Crystal record: Lu2BiAsO8 (C2)

This crystal was built from LuBiO4 (C2/c) by replacing 50% of the Bi by Sb in an ordered pattern, then replacing Sb by As.

How was it computed?
We optimised the atoms and lattice with plane-wave r2SCAN in our DFT code, keeping the symmetry. We then ran the hybrid HSE06 (VASP) on the result. For comparison we relaxed it with PBEsol (our DFT code).

Computing times, on virtual CPUs of a shared AMD EPYC server
Method | k-points | One run
r2SCAN (our DFT code) | 6×6×7 | 2.4 min on 1 CPU
PBEsol (our DFT code) | 6×6×7 | 1.7 min on 1 CPU
r2SCAN+rVV10 (our DFT code) | 6×6×7 | 3.3 min on 2 CPUs
HISS (our DFT code) | 3×3×4 | 1.8 min on 1 CPU
HSE06 (VASP) | 3×3×4 | not given
One run is the wall time to compute the 12-atom cell from scratch, at fixed geometry with those k-points, plus any analysis of its bands, orbitals and charges, which differs between methods.

Spin-orbit coupling is left out of the properties listed below, though the crystal holds Bi.

Where are the atoms?
The crystal is monoclinic (C2). Its primitive cell in fractional coordinates:
a, b, c = 6.589, 6.589, 5.061 Å; α, β, γ = 112.28°, 112.28°, 113.74°
O 0.8886 0.4617 0.6389
O 0.1201 0.5325 0.3022
O 0.5383 0.1114 0.8611
O 0.4675 0.8799 0.1978
O 0.2464 0.3285 0.8527
O 0.8361 0.7622 0.2324
O 0.6715 0.7536 0.6473
O 0.2378 0.1639 0.2676
Lu 0.8729 0.1271 0.25
Lu 0.1306 0.8694 0.75
As 0.3756 0.6244 0.25
Bi 0.6147 0.3853 0.75

What does the calculation predict?
Property | Method and value
Band gap (eV) | r2SCAN gives 1.92, HSE06 gives 3.11, PBEsol gives 1.34
Formation energy (eV/atom) | r2SCAN gives −2.359, PBEsol gives −2.208
Volume per atom (Å³) | r2SCAN gives 12.07, PBEsol gives 11.97
Mean static permittivity | r2SCAN gives 17.7, PBEsol gives 19.5

In r2SCAN the valence edge is mainly O p; the conduction edge is mainly O p and Bi s. The hybrid HISS in our DFT code disagrees on the band gap, giving 3.97 eV.

What is known of its stability?
At 0 K, r2SCAN finds no imaginary vibration at the zone centre.